Relaxed structures: CuGaO2

Superlattices of CuGaO2 and CuAlO2 were built with (11-20) interfaces. Each has n planes of Ga and then n of Al, and n was varied. Each stands free: its atoms and lattice relaxed, so the two kinds of layer share one in-plane lattice. The two pure crystals are given unstrained, in the same structure.

Cu2AlGaO4 (P2/m), 1 + 1 superlattice, relaxed in HSE06:
{"group": "P2/m", "cell": {"a": 5.063, "b": 2.916, "c": 5.921, "beta": 106.55}, "sites": [["Al", "1g", 0.5, 0, 0.5], ["Cu", "1a", 0, 0, 0], ["Cu", "1e", 0.5, 0.5, 0], ["Ga", "1f", 0, 0.5, 0.5], ["O", "2m", 0.1189, 0, 0.3268], ["O", "2n", 0.4002, 0.5, 0.6725]]}

Cu2AlGaO4 (P2/m), 1 + 1 superlattice, relaxed in PBEsol:
{"group": "P2/m", "cell": {"a": 5.051, "b": 2.908, "c": 5.911, "beta": 106.51}, "sites": [["Al", "1g", 0.5, 0, 0.5], ["Cu", "1a", 0, 0, 0], ["Cu", "1e", 0.5, 0.5, 0], ["Ga", "1f", 0, 0.5, 0.5], ["O", "2m", 0.1187, 0, 0.325], ["O", "2n", 0.401, 0.5, 0.6739]]}

Cu2AlGaO4 (P2/m), 1 + 1 superlattice, relaxed in r2SCAN:
{"group": "P2/m", "cell": {"a": 5.043, "b": 2.904, "c": 5.923, "beta": 106.47}, "sites": [["Al", "1g", 0.5, 0, 0.5], ["Cu", "1a", 0, 0, 0], ["Cu", "1e", 0.5, 0.5, 0], ["Ga", "1f", 0, 0.5, 0.5], ["O", "2m", 0.1188, 0, 0.326], ["O", "2n", 0.4005, 0.5, 0.673]]}

Cu2AlGaO4 (P2/c), 2 + 2 superlattice, relaxed in PBEsol:
{"group": "P2/c", "cell": {"a": 5.914, "b": 5.831, "c": 5.036, "beta": 106.54}, "sites": [["Al", "2f", 0.5, 0.3776, 0.75], ["Cu", "2e", 0, 0.1317, 0.75], ["Cu", "2e", 0, 0.3813, 0.25], ["Ga", "2f", 0.5, 0.127, 0.25], ["O", "4g", 0.3245, 0.1332, 0.8513], ["O", "4g", 0.3266, 0.383, 0.365]]}

Cu2AlGaO4 (P2/c), 2 + 2 superlattice, relaxed in r2SCAN:
{"group": "P2/c", "cell": {"a": 5.925, "b": 5.821, "c": 5.028, "beta": 106.47}, "sites": [["Al", "2f", 0.5, 0.3776, 0.75], ["Cu", "2e", 0, 0.1311, 0.75], ["Cu", "2e", 0, 0.3806, 0.25], ["Ga", "2f", 0.5, 0.127, 0.25], ["O", "4g", 0.3255, 0.1331, 0.8518], ["O", "4g", 0.3275, 0.3828, 0.3652]]}
